Zn7S5SeTe (R3m)

Zn7S5SeTe was built from Pb7S5SeTe (R3m; itself made from PbS by substitution) by replacing Pb by Ge, then replacing Ge by Zn.

How was it computed?
The geometry is from PBEsol (our DFT code, 420 eV cutoff) under symmetry constraints. Single-point runs followed with the hybrid HSE06 (our DFT code). Values from the machine-learned potential MACE-MPA-0 follow a separate relaxation.

Computing times, on virtual CPUs of a shared AMD EPYC server
Method | k-points | One run
PBEsol (our DFT code) | 9×9×9 | 3.7 min on 1 CPU
r2SCAN (VASP) | 9×9×9 | not given
HSE06 (our DFT code) | 9×9×9 | 2.4 min on 16 CPUs
MACE-MPA-0 | n/a | under 1 s on 1 CPU
One run is the wall time to compute the 14-atom cell from scratch, at fixed geometry with those k-points, plus any analysis of its bands, orbitals and charges, which differs between methods.

A machine-learned potential finds that this structure, once disturbed, distorts and gains at least 103 meV per atom. The formation energy's elemental references include the S8 molecule. HSE06 tends to make a metal's bands too wide and its moments too large, so a GGA is often nearer to measurement. The density of states is a broadened average over interpolated bands, and can be 20% or more from the value at the Fermi level itself.

Where are the atoms?
The crystal is trigonal (R3m). Its primitive cell in extended XYZ format, in Å:
14
Lattice="-1.8082 3.1319 0 1.8082 3.1319 0 -1.8082 -1.044 -21.1639" pbc="T T T"
S 0 4.176 -1.25
S 0 2.088 -7.725
S -1.808 3.132 -13.749
S 0 2.088 -16.632
S -1.808 1.044 -19.517
Se -1.808 1.044 -10.75
Te -1.808 3.132 -4.486
Zn 0 2.088 -20.83
Zn 0 2.088 -2.514
Zn 0 4.176 -6.445
Zn -1.808 3.132 -9.283
Zn 0 2.088 -12.36
Zn -1.808 1.044 -15.183
Zn -1.808 3.132 -18.005

What does the calculation predict?
Method | Formation energy (eV/atom) | Volume per atom (Å³) | Density of states within 0.4 eV of E_F (states/eV per atom)
PBEsol | −0.468 | 17.12 | 0.15
HSE06 | n/a | n/a | 0.10
MACE-MPA-0 | −0.431 | 17.98 | n/a

It has no band gap in PBEsol, and the states at the Fermi level are mainly Te p and Zn s. It has none in HSE06 either.

What is known of its stability?
At 0 K, MACE-MPA-0 finds it unstable, with imaginary vibration at the zone centre (down to 64i cm⁻¹).